Ba4Ca2HfO8 (I4/mmm)

Ba4Ca2HfO8 was modelled from Ba6HfO8 (Fm-3m) by replacing 33.3% of the Ba by Ca in an ordered pattern.

HSE06: hybrid DFT (our DFT code), gave the structure
r2SCAN: meta-GGA DFT (our DFT code), relaxed for itself
MACE-MPA-0: machine-learned potential, relaxed for itself
HLE17: meta-GGA DFT (VASP), at the HSE06 geometry

Computing times, on virtual CPUs of a shared AMD EPYC server
Method | k-points | One run
HSE06 (our DFT code) | 4×4×4 | 57 s on 4 CPUs
r2SCAN (our DFT code) | 4×4×4 | 49 s on 1 CPU
HLE17 (VASP) | 4×4×4 | not given
HSE06+BSE (VASP) | 4×4×4 | not given
MACE-MPA-0 | n/a | under 1 s on 1 CPU
One run is the wall time to compute the 15-atom cell from scratch, at fixed geometry with those k-points, plus any analysis of its bands, orbitals and charges, which differs between methods. The time of a method with +BSE in its name includes its semilocal bands and screening, but not the run whose gap it borrows.

A machine-learned potential finds that this structure, once disturbed, distorts and gains at least 35 meV per atom. HLE17 is the meta-GGA TPSS with its exchange raised by a quarter and its correlation halved, for band gaps.

The crystal is tetragonal, I4/mmm (No. 139), with a = 7.403 Å, c = 10.375 Å. Its sites are O 4d (0, 1/2, 1/4), 4e (0, 0, 0.2008), 8h (0.206, 0.206, 0); Ca 4c (0, 1/2, 0); Ba 8f (1/4, 1/4, 1/4); Hf 2a (0, 0, 0). Ba has 6 O at 2.62 to 2.67 Å; Ca has 6 O at 2.59 to 2.66 Å; Hf has 6 O at 2.08 to 2.16 Å.

Property | Method and value
Band gap (eV) | HSE06 gives 4.04, r2SCAN gives 3.05, HLE17 gives 3.83
Formation energy (eV/atom) | HSE06 gives −2.816, r2SCAN gives −2.997, MACE-MPA-0 gives −2.876
Volume per atom (Å³) | HSE06 gives 18.95, r2SCAN gives 19.05, MACE-MPA-0 gives 19.58
Harmonic-mean electron mass (m_e) | r2SCAN gives 0.552, HLE17 gives 0.776
Harmonic-mean hole mass (m_e) | r2SCAN gives 0.92

In HSE06 the gap is direct. Excitons were added by the Bethe-Salpeter equation (HSE06+BSE, in VASP), on PBEsol bands moved rigidly to the gap of HSE06. The equation's k-mesh and limited bands can put its refractive index 5% off, or 10% near the absorption edge. HSE06's gap is often 1 to 3 eV too narrow in a wide-gap crystal, and about 1 eV in a thin film, which puts the excitons too low by as much, and an index up to 15% too high. In HSE06+BSE, the mean refractive index at 589 nm is 2.03.

At 0 K, HSE06 finds it unstable, with imaginary vibration at the zone centre (down to 174i cm⁻¹).